Relaxed structures: La3IrNi2Pb3

Biaxial strain was applied to La3IrNi2Pb3 in the (0001) plane. Positive strain is tensile. Indices refer to the conventional cell of the ordered crystal (P-62m). The atoms and the rest of the lattice relaxed, so that the only stress is the imposed one.

La3IrNi2Pb3 (P-62m), relaxed in r2SCAN (VASP):
{"group": "P-62m", "cell": {"a": 7.617, "c": 4.22}, "sites": [["Ir", "1a", 0, 0, 0], ["La", "3f", 0, 0.5912, 0], ["Ni", "2d", "1/3", "2/3", 0.5], ["Pb", "3g", 0, 0.2586, 0.5]]}

La3IrNi2Pb3 (P-62m), relaxed in PBEsol (VASP):
{"group": "P-62m", "cell": {"a": 7.519, "c": 4.186}, "sites": [["Ir", "1a", 0, 0, 0], ["La", "3f", 0, 0.5895, 0], ["Ni", "2d", "1/3", "2/3", 0.5], ["Pb", "3g", 0, 0.2586, 0.5]]}

La3IrNi2Pb3 (P-62m), -0.75% biaxial strain in the (0001) plane, relaxed in r2SCAN (VASP):
{"group": "P-62m", "cell": {"a": 7.56, "c": 4.251}, "sites": [["Ir", "1a", 0, 0, 0], ["La", "3f", 0, 0.5909, 0], ["Ni", "2d", "1/3", "2/3", 0.5], ["Pb", "3g", 0, 0.2589, 0.5]]}

La3IrNi2Pb3 (P-62m), -0.75% biaxial strain in the (0001) plane, relaxed in PBEsol (VASP):
{"group": "P-62m", "cell": {"a": 7.464, "c": 4.217}, "sites": [["Ir", "1a", 0, 0, 0], ["La", "3f", 0, 0.5891, 0], ["Ni", "2d", "1/3", "2/3", 0.5], ["Pb", "3g", 0, 0.2588, 0.5]]}

La3IrNi2Pb3 (P-62m), -1.5% biaxial strain in the (0001) plane, relaxed in r2SCAN (VASP):
{"group": "P-62m", "cell": {"a": 7.503, "c": 4.283}, "sites": [["Ir", "1a", 0, 0, 0], ["La", "3f", 0, 0.5904, 0], ["Ni", "2d", "1/3", "2/3", 0.5], ["Pb", "3g", 0, 0.2591, 0.5]]}

La3IrNi2Pb3 (P-62m), -1.5% biaxial strain in the (0001) plane, relaxed in PBEsol (VASP):
{"group": "P-62m", "cell": {"a": 7.408, "c": 4.249}, "sites": [["Ir", "1a", 0, 0, 0], ["La", "3f", 0, 0.5885, 0], ["Ni", "2d", "1/3", "2/3", 0.5], ["Pb", "3g", 0, 0.2589, 0.5]]}

La3IrNi2Pb3 (P-62m), -2.25% biaxial strain in the (0001) plane, relaxed in r2SCAN (VASP):
{"group": "P-62m", "cell": {"a": 7.446, "c": 4.314}, "sites": [["Ir", "1a", 0, 0, 0], ["La", "3f", 0, 0.59, 0], ["Ni", "2d", "1/3", "2/3", 0.5], ["Pb", "3g", 0, 0.2594, 0.5]]}

La3IrNi2Pb3 (P-62m), -2.25% biaxial strain in the (0001) plane, relaxed in PBEsol (VASP):
{"group": "P-62m", "cell": {"a": 7.351, "c": 4.282}, "sites": [["Ir", "1a", 0, 0, 0], ["La", "3f", 0, 0.588, 0], ["Ni", "2d", "1/3", "2/3", 0.5], ["Pb", "3g", 0, 0.2591, 0.5]]}

La3IrNi2Pb3 (P-62m), -2.25% biaxial strain in the (0001) plane, other dimensions held, relaxed in r2SCAN (VASP):
{"group": "P-62m", "cell": {"a": 7.446, "c": 4.22}, "sites": [["Ir", "1a", 0, 0, 0], ["La", "3f", 0, 0.5889, 0], ["Ni", "2d", "1/3", "2/3", 0.5], ["Pb", "3g", 0, 0.2591, 0.5]]}

La3IrNi2Pb3 (P-62m), -2.25% biaxial strain in the (0001) plane, other dimensions held, relaxed in PBEsol (VASP):
{"group": "P-62m", "cell": {"a": 7.351, "c": 4.185}, "sites": [["Ir", "1a", 0, 0, 0], ["La", "3f", 0, 0.5874, 0], ["Ni", "2d", "1/3", "2/3", 0.5], ["Pb", "3g", 0, 0.2591, 0.5]]}
